Relaxed structures: Cd3Zn3S2Se4

In Cd3Zn3S2Se4, every Cd atom was replaced by Mg, Hg or Pb. Each began in the structure of Cd3Zn3S2Se4, and the atoms and the lattice relaxed within its symmetry.

Cd3Zn3S2Se4 (Cm), relaxed in PBEsol (VASP):
{"group": "Cm", "cell": {"a": 15.124, "b": 4.074, "c": 9.734, "beta": 105.44}, "sites": [["Cd", "2a", 0.0538, 0, 0.6155], ["Cd", "2a", 0.2231, 0.5, 0.9461], ["Cd", "2a", 0.2736, 0.5, 0.5457], ["S", "2a", 0.0663, 0.5, 0.7715], ["S", "2a", 0.1733, 0, 0.4765], ["Se", "2a", 0.0158, 0.5, 0.1519], ["Se", "2a", 0.235, 0, 0.1162], ["Se", "2a", 0.3578, 0.5, 0.822], ["Se", "2a", 0.4021, 0.5, 0.4114], ["Zn", "2a", 0.1085, 0, 0.2315], ["Zn", "2a", 0.3909, 0, 0.2691], ["Zn", "2a", 0.4517, 0, 0.8909]]}

Mg3Zn3S2Se4 (Cm), relaxed in PBEsol (VASP):
{"group": "Cm", "cell": {"a": 14.875, "b": 4.03, "c": 9.568, "beta": 105.1}, "sites": [["Mg", "2a", 0.0545, 0, 0.6163], ["Mg", "2a", 0.2211, 0.5, 0.9448], ["Mg", "2a", 0.27, 0.5, 0.5462], ["S", "2a", 0.07, 0.5, 0.7661], ["S", "2a", 0.1748, 0, 0.4826], ["Se", "2a", 0.0164, 0.5, 0.1518], ["Se", "2a", 0.2353, 0, 0.1084], ["Se", "2a", 0.3551, 0.5, 0.8194], ["Se", "2a", 0.4016, 0.5, 0.4203], ["Zn", "2a", 0.1105, 0, 0.2326], ["Zn", "2a", 0.3903, 0, 0.2724], ["Zn", "2a", 0.4521, 0, 0.8872]]}

Hg3Zn3S2Se4 (Cm), relaxed in PBEsol (VASP):
{"group": "Cm", "cell": {"a": 15.194, "b": 4.09, "c": 9.786, "beta": 105.6}, "sites": [["Hg", "2a", 0.0527, 0, 0.618], ["Hg", "2a", 0.227, 0.5, 0.9475], ["Hg", "2a", 0.2731, 0.5, 0.5421], ["S", "2a", 0.0669, 0.5, 0.7752], ["S", "2a", 0.1713, 0, 0.4748], ["Se", "2a", 0.015, 0.5, 0.1514], ["Se", "2a", 0.2347, 0, 0.1193], ["Se", "2a", 0.3589, 0.5, 0.8201], ["Se", "2a", 0.4024, 0.5, 0.4091], ["Zn", "2a", 0.107, 0, 0.2311], ["Zn", "2a", 0.391, 0, 0.2685], ["Zn", "2a", 0.4516, 0, 0.8912]]}

Hg3Zn3S2Se4 (Cm), relaxed in r2SCAN (VASP):
{"group": "Cm", "cell": {"a": 15.298, "b": 4.112, "c": 9.861, "beta": 105.62}, "sites": [["Hg", "2a", 0.0535, 0, 0.619], ["Hg", "2a", 0.2282, 0.5, 0.9484], ["Hg", "2a", 0.2734, 0.5, 0.5407], ["S", "2a", 0.0668, 0.5, 0.7766], ["S", "2a", 0.1708, 0, 0.4732], ["Se", "2a", 0.0141, 0.5, 0.1509], ["Se", "2a", 0.2346, 0, 0.1203], ["Se", "2a", 0.3589, 0.5, 0.8197], ["Se", "2a", 0.4031, 0.5, 0.4094], ["Zn", "2a", 0.1063, 0, 0.2301], ["Zn", "2a", 0.3907, 0, 0.269], ["Zn", "2a", 0.4513, 0, 0.8909]]}

Pb3Zn3S2Se4 (Cm), relaxed in PBEsol (VASP):
{"group": "Cm", "cell": {"a": 15.526, "b": 4.075, "c": 10.529, "beta": 91.15}, "sites": [["Pb", "2a", 0.0032, 0, 0.6258], ["Pb", "2a", 0.2305, 0.5, 0.9522], ["Pb", "2a", 0.2333, 0.5, 0.5428], ["S", "2a", 0.0863, 0.5, 0.7548], ["S", "2a", 0.1406, 0, 0.4398], ["Se", "2a", 0.032, 0.5, 0.1473], ["Se", "2a", 0.2564, 0, 0.1317], ["Se", "2a", 0.3806, 0.5, 0.3835], ["Se", "2a", 0.4017, 0.5, 0.8702], ["Zn", "2a", 0.1107, 0, 0.222], ["Zn", "2a", 0.3923, 0, 0.2595], ["Zn", "2a", 0.484, 0, 0.9187]]}

Pb3Zn3S2Se4 (Cm), held on the lattice of Cd3Zn3S2Se4, relaxed in HSE06 (VASP):
{"group": "Cm", "cell": {"a": 15.269, "b": 4.116, "c": 9.829, "beta": 105.33}, "sites": [["Pb", "2a", 0.0408, 0, 0.6177], ["Pb", "2a", 0.2615, 0.5, 0.5856], ["Pb", "2a", 0.3074, 0.5, 0.0342], ["S", "2a", 0.1373, 0.5, 0.774], ["S", "2a", 0.1642, 0, 0.4348], ["Se", "2a", 0.1854, 0, 0.0672], ["Se", "2a", 0.3678, 0.5, 0.361], ["Se", "2a", 0.4328, 0.5, 0.8146], ["Se", "2a", 0.486, 0, 0.1364], ["Zn", "2a", 0.0218, 0.5, 0.9061], ["Zn", "2a", 0.0678, 0, 0.2081], ["Zn", "2a", 0.279, 0, 0.3087]]}

Pb3Zn3S2Se4 (Cm), held on the lattice of Cd3Zn3S2Se4, relaxed in PBEsol (VASP):
{"group": "Cm", "cell": {"a": 15.125, "b": 4.074, "c": 9.735, "beta": 105.44}, "sites": [["Pb", "2a", 0.0402, 0, 0.615], ["Pb", "2a", 0.2646, 0.5, 0.5877], ["Pb", "2a", 0.3074, 0.5, 0.0312], ["S", "2a", 0.1396, 0.5, 0.773], ["S", "2a", 0.1639, 0, 0.4358], ["Se", "2a", 0.1802, 0, 0.0638], ["Se", "2a", 0.3684, 0.5, 0.3574], ["Se", "2a", 0.4347, 0.5, 0.8193], ["Se", "2a", 0.4828, 0, 0.1368], ["Zn", "2a", 0.0272, 0.5, 0.9107], ["Zn", "2a", 0.0658, 0, 0.2114], ["Zn", "2a", 0.2771, 0, 0.3061]]}

Pb3Zn3S2Se4 (Cm), held on the lattice of Cd3Zn3S2Se4, relaxed in r2SCAN (VASP):
{"group": "Cm", "cell": {"a": 15.223, "b": 4.1, "c": 9.805, "beta": 105.41}, "sites": [["Pb", "2a", 0.0399, 0, 0.6144], ["Pb", "2a", 0.2617, 0.5, 0.5879], ["Pb", "2a", 0.3076, 0.5, 0.0321], ["S", "2a", 0.1372, 0.5, 0.7742], ["S", "2a", 0.1638, 0, 0.4338], ["Se", "2a", 0.1849, 0, 0.0682], ["Se", "2a", 0.3676, 0.5, 0.3602], ["Se", "2a", 0.4334, 0.5, 0.8154], ["Se", "2a", 0.4864, 0, 0.1373], ["Zn", "2a", 0.0223, 0.5, 0.9069], ["Zn", "2a", 0.068, 0, 0.2082], ["Zn", "2a", 0.2789, 0, 0.3095]]}
